Relaxed structures: InGaSbBi

Films of InGaSbBi with (11-20) faces were cut to different thicknesses. Each has the bulk's composition, and bare surfaces. Indices refer to the conventional cell of the ordered crystal (R3m). The in-plane lattice was held at the bulk's, and all atoms relaxed.

The (11-20) surface of InGaSbBi (R3m), 6.8 Å film, relaxed in PBEsol (Quantum ESPRESSO):
12
Lattice="7.9194 0.0007 0 -2.5886 7.4015 0 0 0 17.5274" pbc="T T F"
Bi 4.023 0.14 6.101
Sb 6.491 3.636 6.367
In 1.116 4.778 6.897
Ga 6.405 1.066 7.066
In 2.905 0.666 8.764
Bi 2.97 3.598 8.764
Ga 5.635 4.457 8.764
Sb -2.459 7.2 8.764
Ga 6.405 1.066 10.462
In 1.116 4.778 10.631
Sb 6.491 3.636 11.16
Bi 4.023 0.14 11.427
